Relaxed structures: TlHgInCl6

One point defect at a time was put into TlHgInCl6: Cl vacancy; In interstitial; H interstitial. The perfect cell has 27 atoms. Its lattice was held, and the atoms relaxed.

TlHgInCl6 (P312), relaxed in PBEsol (VASP):
{"group": "P312", "cell": {"a": 6.74, "c": 6.835}, "sites": [["Cl", "6l", 0.3762, 0.0155, 0.716], ["Hg", "1d", "1/3", "2/3", 0.5], ["In", "1f", "2/3", "1/3", 0.5], ["Tl", "1a", 0, 0, 0]]}

A neutral Cl vacancy in TlHgInCl6 (P312), 27-atom cell, spin-polarized, relaxed in r2SCAN (VASP):
26
Lattice="3.394 -5.8785 -6.945 -6.7879 0 -6.945 3.394 5.8785 -6.945" pbc="T T T"
Cl -1.293 1.909 -16.119
Cl -1.133 -2.354 -15.747
Tl 0.14 0.308 -13.857
Tl -3.325 5.849 -13.843
Cl -2.03 -3.472 -12.111
Cl 1.298 -1.966 -12.048
Cl 4.189 0.098 -12.019
Cl -2.38 0.154 -11.944
Cl 1.201 2.246 -11.733
Cl -2.312 3.783 -11.737
In 0.128 -3.638 -10.739
Hg -3.456 -1.981 -10.54
In 3.29 1.932 -10.453
Hg 3.595 -1.938 -10.374
In -3.328 1.943 -10.423
Hg -0.118 4.267 -9.756
Cl 2.052 -3.875 -9.147
Cl -4.231 -0.063 -9.02
Cl 2.466 -0.009 -8.979
Cl -1.213 -2.771 -8.874
Cl -1.381 1.95 -8.834
Cl 2.424 3.561 -8.732
Tl -0.125 -0.129 -6.939
Cl 1.077 -2.245 -5.019
Cl -2.755 0.195 -4.996
Cl 1.328 2.032 -4.895

A neutral Cl vacancy in TlHgInCl6 (P312), 27-atom cell, spin-polarized, relaxed in PBEsol (VASP):
26
Lattice="3.3701 -5.8373 -6.8352 -6.7403 0 -6.8352 3.3701 5.8373 -6.8352" pbc="T T T"
Cl -1.253 1.924 -15.817
Cl -1.138 -2.287 -15.468
Tl 0.002 0.249 -13.583
Tl -3.323 5.788 -13.627
Cl -2.009 -3.49 -11.952
Cl 1.332 -1.933 -11.895
Cl 4.213 0.08 -11.8
Cl -2.417 0.107 -11.726
Cl 1.229 2.202 -11.611
Cl -2.309 3.705 -11.603
In 0.125 -3.594 -10.607
Hg -3.423 -1.972 -10.332
In 3.3 1.918 -10.289
Hg 3.539 -1.932 -10.183
In -3.337 1.929 -10.211
Hg -0.063 4.142 -9.778
Cl 2.002 -3.827 -8.971
Cl -1.201 -2.628 -8.772
Cl -4.24 -0.036 -8.815
Cl 2.459 0.007 -8.803
Cl -1.386 1.959 -8.648
Cl 2.411 3.541 -8.597
Tl -0.09 -0.092 -6.825
Cl 1.11 -2.229 -4.953
Cl -2.673 0.204 -4.963
Cl 1.288 2.011 -4.799

A neutral In interstitial in TlHgInCl6 (P312), 27-atom cell, spin-polarized, relaxed in r2SCAN (VASP):
28
Lattice="3.394 -5.8785 -6.945 -6.7879 0 -6.945 3.394 5.8785 -6.945" pbc="T T T"
Cl -0.92 -1.987 -16.174
Cl 2.432 0.105 -15.852
Cl -1.439 2.142 -15.822
Tl 0.001 0.071 -13.889
Cl -1.857 3.747 -12.149
Cl 1.439 2.144 -11.958
Cl 4.248 0.039 -11.894
Cl -2.434 0.106 -11.931
Cl -2.226 -3.662 -11.736
Cl 0.922 -1.988 -11.605
In -3.164 2.138 -10.657
Hg 0.17 4.107 -10.528
In 3.396 -2.13 -10.419
In 3.394 1.915 -10.416
Hg -3.563 -1.772 -10.309
In -0.229 -3.74 -10.179
Cl -1.165 2.216 -9.101
Cl 2.236 3.712 -8.976
Cl 2.539 0.038 -8.941
Cl -4.069 0.422 -8.898
Cl -1.54 -2.133 -8.688
Cl 1.517 -3.377 -8.387
Tl 0.034 0.128 -7.011
Tl 3.359 -5.747 -6.882
Cl 1.871 2.501 -5.501
Cl -2.716 0.421 -4.992
Cl 1.157 -2.165 -4.911
Hg -0.001 0.793 -3.468

A neutral H interstitial in TlHgInCl6 (P312), 27-atom cell, spin-polarized, relaxed in r2SCAN (VASP):
28
Lattice="3.394 -5.8785 -6.945 -6.7879 0 -6.945 3.394 5.8785 -6.945" pbc="T T T"
Cl -0.735 -1.939 -16.356
Cl 2.599 0.087 -15.939
Cl -1.382 2.205 -15.92
Tl -0.008 -0.053 -13.997
Tl -3.39 5.48 -13.83
Cl -1.778 3.414 -12.218
Cl 4.353 0.125 -12.056
Cl -2.433 -3.907 -11.98
Cl 1.403 1.97 -12.04
Cl -2.386 -0.116 -11.852
Cl 0.82 -2.155 -11.721
In -0.413 -3.96 -10.629
Hg 3.465 -2.25 -10.58
In -3.254 1.974 -10.644
Hg 0.122 3.901 -10.558
In 3.385 1.808 -10.521
Hg -3.558 -1.836 -10.315
Cl -4.516 0.364 -9.134
Cl -1.255 2.02 -9.09
Cl 2.215 3.633 -9.108
Cl -1.316 -2.37 -8.893
Cl 2.617 0.086 -8.927
Cl 2.02 -3.536 -7.985
Tl 0.109 0.077 -7.124
H 1.561 -3.162 -6.81
Cl 1.796 2.174 -5.487
Cl 1.046 -2.168 -5.003
Cl -2.418 0.252 -4.947

A neutral H interstitial in TlHgInCl6 (P312), 27-atom cell, spin-polarized, relaxed in PBEsol (VASP):
28
Lattice="3.3701 -5.8373 -6.8352 -6.7403 0 -6.8352 3.3701 5.8373 -6.8352" pbc="T T T"
Cl -0.81 -2.042 -15.904
Cl 2.592 0.078 -15.718
Cl -1.347 2.159 -15.672
Tl 0.022 -0.059 -13.764
Tl -3.366 5.532 -13.659
Cl -1.922 3.405 -12.015
Cl 4.338 0.138 -11.862
Cl 1.397 2.029 -11.914
Cl -2.429 -3.836 -11.846
Cl 0.898 -2.238 -11.675
Cl -2.336 -0.096 -11.67
In -0.39 -3.961 -10.533
In 3.363 1.839 -10.363
In -3.257 1.928 -10.411
Hg 0.089 3.856 -10.435
Hg 3.417 -2.124 -10.343
Hg -3.475 -1.857 -10.158
Cl 2.248 3.695 -9.013
Cl -1.195 2.065 -8.928
Cl -1.223 -2.353 -8.8
Cl -4.313 0.245 -8.827
Cl 2.515 0.157 -8.773
Cl 2.01 -3.494 -7.863
Tl 0.047 0.065 -7.014
H 1.603 -3.05 -6.653
Cl 1.611 2.005 -5.212
Cl 1.098 -2.134 -4.979
Cl -2.506 0.153 -5.015
